Relaxed structures: La4RuIr

Films of La4RuIr with (100) faces were cut to different thicknesses. Each has the bulk's composition, and bare surfaces. Indices refer to the conventional cell of the ordered crystal (Cmmm). On the tetragonal axes of the simpler crystal in which Ru and Ir aren't told apart, (100) is of the type {110}. The in-plane lattice was held at the bulk's, and all atoms relaxed.

The (100) surface of La4RuIr (Cmmm), 4.7 Å film, relaxed in r2SCAN:
6
Lattice="4.312 0 0 0 9.5922 0 0 0 16.7776" pbc="T T F"
La 0 0 6.62
Ir 2.156 0 8.389
La 2.156 3.089 8.389
Ru 0 4.796 8.389
La 2.156 6.503 8.389
La 0 0 10.158

The (100) surface of La4RuIr (Cmmm), 4.7 Å film, relaxed in PBEsol:
6
Lattice="4.2545 0 0 0 9.4635 0 0 0 16.7776" pbc="T T F"
La 0 0 6.623
Ir 2.127 0 8.389
La 2.127 3.027 8.389
Ru 0 4.732 8.389
La 2.127 6.437 8.389
La 0 0 10.154

The (100) surface of La4RuIr (Cmmm), 9.4 Å film, relaxed in r2SCAN:
12
Lattice="4.312 0 0 0 9.5922 0 0 0 21.4867" pbc="T T F"
La 0 0 6.52
Ir 2.156 0 8.241
La 2.156 2.962 8.361
La 2.156 6.631 8.361
Ru 0 4.796 8.73
La 0 0 10.273
La 0 4.796 11.213
Ru 0 0 12.757
La 2.156 1.835 13.126
La 2.156 7.758 13.126
Ir 2.156 4.796 13.246
La 0 4.796 14.967

The (100) surface of La4RuIr (Cmmm), 9.4 Å film, relaxed in PBEsol:
12
Lattice="4.2545 0 0 0 9.4635 0 0 0 21.4867" pbc="T T F"
La 0 0 6.571
Ir 2.127 0 8.294
La 2.127 2.907 8.396
La 2.127 6.557 8.396
Ru 0 4.732 8.714
La 0 0 10.297
La 0 4.732 11.19
Ru 0 0 12.772
La 2.127 1.825 13.091
La 2.127 7.638 13.091
Ir 2.127 4.732 13.193
La 0 4.732 14.915

The (100) surface of La4RuIr (Cmmm), 18.8 Å film, relaxed in r2SCAN:
24
Lattice="4.312 0 0 0 9.5922 0 0 0 30.9049" pbc="T T F"
La 0 0 6.465
Ir 2.156 0 8.185
La 2.156 2.955 8.312
La 2.156 6.637 8.312
Ru 0 4.796 8.623
La 0 0 10.197
La 0 4.796 11.117
Ru 0 0 12.996
La 2.156 1.889 13.067
Ir 2.156 4.796 13.078
La 2.156 7.704 13.067
La 0 4.796 14.981
La 0 0 15.924
Ir 2.156 0 17.827
La 2.156 2.908 17.838
La 2.156 6.685 17.838
Ru 0 4.796 17.909
La 0 0 19.788
La 0 4.796 20.708
Ru 0 0 22.282
La 2.156 1.841 22.593
La 2.156 7.751 22.593
Ir 2.156 4.796 22.72
La 0 4.796 24.44

The (100) surface of La4RuIr (Cmmm), 18.8 Å film, relaxed in PBEsol:
24
Lattice="4.2545 0 0 0 9.4635 0 0 0 30.9049" pbc="T T F"
La 0 0 6.575
Ir 2.127 0 8.293
La 2.127 2.906 8.414
La 2.127 6.558 8.414
Ru 0 4.732 8.683
La 0 0 10.281
La 0 4.732 11.174
Ru 0 0 13.033
La 2.127 1.87 13.103
Ir 2.127 4.732 13.105
La 2.127 7.594 13.103
La 0 4.732 14.997
La 0 0 15.908
Ir 2.127 0 17.8
La 2.127 2.862 17.802
La 2.127 6.601 17.802
Ru 0 4.732 17.872
La 0 0 19.731
La 0 4.732 20.624
Ru 0 0 22.222
La 2.127 1.826 22.491
La 2.127 7.638 22.491
Ir 2.127 4.732 22.611
La 0 4.732 24.33
